Relaxed structures: In3P2Sb

One point defect at a time was put into In3P2Sb: P vacancy (site 2 of 3); In-on-P antisite (site 3 of 3); In interstitial. The perfect cell has 24 atoms. Its lattice was held, and the atoms relaxed.

In3P2Sb (P2), relaxed in r2SCAN (VASP):
{"group": "P2", "cell": {"a": 6.121, "b": 6.128, "c": 9.661, "beta": 108.47}, "sites": [["In", "1b", 0, 0.7147, 0.5], ["In", "1d", 0.5, 0.2852, 0.5], ["In", "2e", 0.1839, 0.2566, 0.8439], ["In", "2e", 0.3399, 0.7434, 0.1562], ["P", "1a", 0, 0.5, 0], ["P", "1c", 0.5, 0, 0], ["P", "2e", 0.338, 0.5, 0.676], ["Sb", "2e", 0.1664, 0, 0.333]]}

In3P2Sb (P2), relaxed in PBE (VASP):
{"group": "P2", "cell": {"a": 6.178, "b": 6.196, "c": 9.761, "beta": 108.45}, "sites": [["In", "1b", 0, 0.7138, 0.5], ["In", "1d", 0.5, 0.2861, 0.5], ["In", "2e", 0.184, 0.2568, 0.8441], ["In", "2e", 0.3398, 0.7432, 0.1558], ["P", "1a", 0, 0.4999, 0], ["P", "1c", 0.5, 0, 0], ["P", "2e", 0.3381, 0.5, 0.6761], ["Sb", "2e", 0.1666, 0, 0.3332]]}

A neutral P vacancy (site 2 of 3) in In3P2Sb (P2), 24-atom cell, relaxed in r2SCAN (VASP):
23
Lattice="6.1209 0 6.1282 -6.1209 0 6.1282 3.0604 -9.163 0" pbc="T T T"
In 1.53 -4.582 1.73
P -0.115 -6.168 2.981
P 3.175 -2.995 2.981
In 1.228 -8.035 4.203
In 1.832 -1.128 4.203
In -1.534 -4.6 4.481
In 4.594 -4.563 4.481
Sb 2.873 -6.315 5.85
Sb 0.188 -2.848 5.85
P 6.163 -9.089 6.131
P -3.103 -0.074 6.131
Sb -2.856 -6.24 6.402
Sb 5.916 -2.923 6.402
In 4.56 -7.692 7.597
In -1.5 -1.471 7.597
In 1.53 -4.582 7.674
In -1.259 -7.981 8.082
In 4.32 -1.182 8.082
P 0 0 9.181
P 0.129 -6.093 9.281
P 2.931 -3.07 9.281
In 1.608 -7.649 10.771
In 1.453 -1.514 10.771

A neutral P vacancy (site 2 of 3) in In3P2Sb (P2), 24-atom cell, relaxed in PBE (VASP):
23
Lattice="6.1782 0 6.1958 -6.1782 0 6.1958 3.0891 -9.2595 0" pbc="T T T"
In 1.545 -4.63 1.735
P -0.107 -6.229 3.014
P 3.196 -3.031 3.014
In 1.242 -8.11 4.263
In 1.847 -1.15 4.263
In -1.542 -4.642 4.523
In 4.632 -4.617 4.523
Sb 2.904 -6.377 5.93
Sb 0.185 -2.883 5.93
P 6.221 -9.184 6.2
P -3.131 -0.075 6.2
Sb -2.882 -6.301 6.456
Sb 5.971 -2.959 6.456
In 4.609 -7.774 7.69
In -1.52 -1.486 7.69
In 1.545 -4.63 7.772
In -1.276 -8.061 8.16
In 4.365 -1.199 8.16
P 0 0 9.284
P 0.124 -6.164 9.38
P 2.965 -3.096 9.38
In 1.617 -7.732 10.886
In 1.472 -1.528 10.886

A neutral In-on-P antisite (site 3 of 3) in In3P2Sb (P2), 24-atom cell, relaxed in r2SCAN (VASP):
24
Lattice="6.1209 0 6.1282 -6.1209 0 6.1282 3.0604 -9.163 0" pbc="T T T"
In 1.496 -4.58 1.695
P 0.003 -6.189 3.042
P 2.917 -2.842 2.996
P 2.95 -9.147 3.118
In 4.43 -4.359 4.324
In -1.479 -4.646 4.436
In 1.413 -7.675 4.59
In 1.525 -1.36 4.562
Sb -3.076 -6.171 6.128
Sb 3.074 -6.059 6.12
Sb 0.04 -3.068 6.146
Sb 6.085 -3.012 6.111
P 3.076 -0.051 6.146
P -3.076 -0.013 6.109
In -1.562 -7.906 7.712
In 4.689 -7.724 7.664
In -1.598 -1.43 7.663
In 4.526 -1.424 7.744
In 1.676 -4.43 7.929
P 0.112 -0.102 9.14
In -0.011 -6.186 9.231
P 3.206 -2.971 9.262
In 1.579 -7.956 10.662
In 1.669 -1.494 10.671

A neutral In-on-P antisite (site 3 of 3) in In3P2Sb (P2), 24-atom cell, relaxed in PBE (VASP):
24
Lattice="6.1782 0 6.1958 -6.1782 0 6.1958 3.0891 -9.2595 0" pbc="T T T"
In 1.504 -4.628 1.727
P 2.941 -2.872 3.034
P 0.002 -6.258 3.082
P 2.989 -9.239 3.151
In 4.468 -4.4 4.372
In -1.494 -4.692 4.479
In 1.429 -7.76 4.637
In 1.544 -1.371 4.615
Sb -3.113 -6.221 6.192
Sb 3.115 -6.135 6.182
Sb 0.032 -3.094 6.213
Sb 6.142 -3.047 6.181
P 3.105 -0.051 6.221
P -3.101 -0.016 6.176
In -1.587 -7.989 7.769
In 4.735 -7.813 7.762
In -1.617 -1.442 7.76
In 4.571 -1.438 7.832
In 1.704 -4.474 7.99
P 0.11 -0.103 9.25
In -0.011 -6.253 9.329
P 3.231 -3.005 9.361
In 1.595 -8.043 10.791
In 1.684 -1.511 10.789

A neutral In interstitial in In3P2Sb (P2), 24-atom cell, relaxed in r2SCAN (VASP):
25
Lattice="6.1209 0 6.1282 -6.1209 0 6.1282 3.0604 -9.163 0" pbc="T T T"
In 1.552 -4.581 1.821
P 2.983 -8.784 3.056
P -0.06 -6.141 3.069
P 3.041 -2.954 3.164
In 4.774 -4.776 4.213
In -1.579 -4.534 4.339
In 1.375 -1.185 4.384
In 1.315 -7.597 4.636
In 3.062 -3.029 6.049
Sb -3.09 -6.068 6.101
Sb 6.161 -3.074 6.142
Sb -0.036 -3.034 6.128
P -3.055 -0.068 6.099
Sb 3.107 -6.132 6.151
P 3.045 -0.078 6.171
In -1.432 -7.722 7.556
In 4.686 -7.779 7.75
In -1.627 -1.436 7.769
In 4.704 -1.27 7.854
In 1.41 -4.736 7.984
P 3.07 -2.97 9.091
P 0.085 -6.513 9.195
P 0.047 -0.065 9.211
In 1.647 -1.495 10.633
In 1.541 -7.906 10.766

A neutral In interstitial in In3P2Sb (P2), 24-atom cell, relaxed in PBE (VASP):
25
Lattice="6.1782 0 6.1958 -6.1782 0 6.1958 3.0891 -9.2595 0" pbc="T T T"
In 1.566 -4.626 1.842
P 3.027 -8.883 3.092
P -0.056 -6.215 3.098
P 3.072 -2.989 3.206
In 4.806 -4.822 4.28
In -1.597 -4.59 4.377
In 1.379 -1.208 4.45
In 1.33 -7.687 4.687
In 3.09 -3.053 6.137
Sb 3.135 -6.199 6.216
Sb -3.123 -6.127 6.168
Sb -0.038 -3.085 6.197
Sb 6.221 -3.104 6.205
P -3.082 -0.071 6.172
P 3.072 -0.084 6.231
In -1.441 -7.796 7.632
In 4.73 -7.864 7.829
In -1.636 -1.458 7.851
In 4.759 -1.27 7.931
In 1.434 -4.799 8.068
P 3.1 -2.995 9.183
P 0.073 -6.561 9.3
P 0.039 -0.058 9.309
In 1.661 -1.5 10.746
In 1.55 -7.98 10.884
